Relaxed structures: Cu2ZnCdV2O8

Biaxial strain was applied to Cu2ZnCdV2O8 in the (001) plane. Positive strain is tensile. Indices refer to the conventional cell of the ordered crystal (C2/m). The atoms and the rest of the lattice relaxed, so that the only stress is the imposed one.

Cu2ZnCdV2O8 (C2/m), relaxed in r2SCAN+D3(BJ)-ATM:
{"group": "C2/m", "cell": {"a": 8.752, "b": 5.786, "c": 6.399, "beta": 90.39}, "sites": [["Cd", "2a", 0, 0, 0], ["Cu", "4i", 0.1812, 0.5, 0.7407], ["O", "4i", 0.2348, 0.5, 0.0289], ["O", "4i", 0.238, 0, 0.5344], ["O", "8j", 0.0188, 0.2557, 0.2685], ["V", "4i", 0.1381, 0.5, 0.2583], ["Zn", "2c", 0, 0, 0.5]]}

Cu2ZnCdV2O8 (C2/m), +1.5% biaxial strain in the (001) plane, relaxed in r2SCAN:
{"group": "C2/m", "cell": {"a": 8.922, "b": 5.891, "c": 6.334, "beta": 90.22}, "sites": [["Cd", "2a", 0, 0, 0], ["Cu", "4i", 0.1775, 0.5, 0.7385], ["O", "4i", 0.2356, 0.5, 0.0275], ["O", "4i", 0.2372, 0, 0.5363], ["O", "8j", 0.0218, 0.2575, 0.268], ["V", "4i", 0.1383, 0.5, 0.2576], ["Zn", "2c", 0, 0, 0.5]]}

Cu2ZnCdV2O8 (C2/m), +1.5% biaxial strain in the (001) plane, relaxed in PBEsol:
{"group": "C2/m", "cell": {"a": 8.857, "b": 5.91, "c": 6.253, "beta": 90.17}, "sites": [["Cd", "2a", 0, 0, 0], ["Cu", "4i", 0.1576, 0.5, 0.7338], ["O", "4i", 0.236, 0.5, 0.0218], ["O", "4i", 0.2363, 0, 0.5333], ["O", "8j", 0.0219, 0.2563, 0.2671], ["V", "4i", 0.1397, 0.5, 0.2563], ["Zn", "2c", 0, 0, 0.5]]}

Cu2ZnCdV2O8 (C2/m), +3% biaxial strain in the (001) plane, relaxed in r2SCAN:
{"group": "C2/m", "cell": {"a": 9.054, "b": 5.978, "c": 6.244, "beta": 90.07}, "sites": [["Cd", "2a", 0, 0, 0], ["Cu", "4i", 0.1665, 0.5, 0.7346], ["O", "4i", 0.2358, 0, 0.5372], ["O", "4i", 0.2368, 0.5, 0.0242], ["O", "8j", 0.0246, 0.2592, 0.2673], ["V", "4i", 0.1396, 0.5, 0.2564], ["Zn", "2c", 0, 0, 0.5]]}

Cu2ZnCdV2O8 (C2/m), +3% biaxial strain in the (001) plane, relaxed in PBEsol:
{"group": "C2/m", "cell": {"a": 8.988, "b": 5.997, "c": 6.157, "beta": 90.02}, "sites": [["Cd", "2a", 0, 0, 0], ["Cu", "4i", 0.149, 0.5, 0.7308], ["O", "4i", 0.2351, 0, 0.5332], ["O", "4i", 0.2374, 0.5, 0.0187], ["O", "8j", 0.0244, 0.2584, 0.2664], ["V", "4i", 0.1409, 0.5, 0.2555], ["Zn", "2c", 0, 0, 0.5]]}

Cu2ZnCdV2O8 (C2/m), +4.5% biaxial strain in the (001) plane, relaxed in r2SCAN:
{"group": "C2/m", "cell": {"a": 9.185, "b": 6.065, "c": 6.143, "beta": 90.1}, "sites": [["Cd", "2a", 0, 0, 0], ["Cu", "4i", 0.1536, 0.5, 0.2692], ["O", "4i", 0.2348, 0, 0.4633], ["O", "4i", 0.2382, 0.5, 0.9797], ["O", "8j", 0.0272, 0.261, 0.7336], ["V", "4i", 0.1413, 0.5, 0.7447], ["Zn", "2c", 0, 0, 0.5]]}

Cu2ZnCdV2O8 (C2/m), +4.5% biaxial strain in the (001) plane, relaxed in PBEsol:
{"group": "C2/m", "cell": {"a": 9.119, "b": 6.084, "c": 6.068, "beta": 90.12}, "sites": [["Cd", "2a", 0, 0, 0], ["Cu", "4i", 0.1427, 0.5, 0.2703], ["O", "4i", 0.235, 0, 0.4677], ["O", "4i", 0.2389, 0.5, 0.9833], ["O", "8j", 0.0264, 0.2605, 0.7341], ["V", "4i", 0.1415, 0.5, 0.7448], ["Zn", "2c", 0, 0, 0.5]]}

Cu2ZnCdV2O8 (C2/m), +4.5% biaxial strain in the (001) plane, relaxed in r2SCAN+D3(BJ)-ATM:
{"group": "C2/m", "cell": {"a": 9.146, "b": 6.047, "c": 6.125, "beta": 90.14}, "sites": [["Cd", "2a", 0, 0, 0], ["Cu", "4i", 0.1524, 0.5, 0.27], ["O", "4i", 0.2338, 0, 0.4634], ["O", "4i", 0.239, 0.5, 0.9809], ["O", "8j", 0.0271, 0.261, 0.7336], ["V", "4i", 0.1419, 0.5, 0.745], ["Zn", "2c", 0, 0, 0.5]]}

Cu2ZnCdV2O8 (C2/m), +4.5% biaxial strain in the (001) plane, other dimensions held, relaxed in r2SCAN (doubtful: two programs disagree under PBEsol):
{"group": "C2/m", "cell": {"a": 9.185, "b": 6.065, "c": 6.407, "beta": 90.36}, "sites": [["Cd", "2a", 0, 0, 0], ["Cu", "4i", 0.2042, 0.5, 0.7431], ["O", "4i", 0.233, 0.5, 0.0322], ["O", "4i", 0.2403, 0, 0.5386], ["O", "8j", 0.0281, 0.2581, 0.2681], ["V", "4i", 0.136, 0.5, 0.2585], ["Zn", "2c", 0, 0, 0.5]]}

Cu2ZnCdV2O8 (C2/m), +4.5% biaxial strain in the (001) plane, other dimensions held, relaxed in PBEsol (doubtful: two programs disagree under PBEsol):
{"group": "C2/m", "cell": {"a": 9.119, "b": 6.084, "c": 6.35, "beta": 90.39}, "sites": [["Cd", "2a", 0, 0, 0], ["Cu", "4i", 0.1973, 0.5, 0.743], ["O", "4i", 0.2313, 0.5, 0.0312], ["O", "4i", 0.242, 0, 0.5366], ["O", "8j", 0.0248, 0.2574, 0.2679], ["V", "4i", 0.1333, 0.5, 0.2588], ["Zn", "2c", 0, 0, 0.5]]}
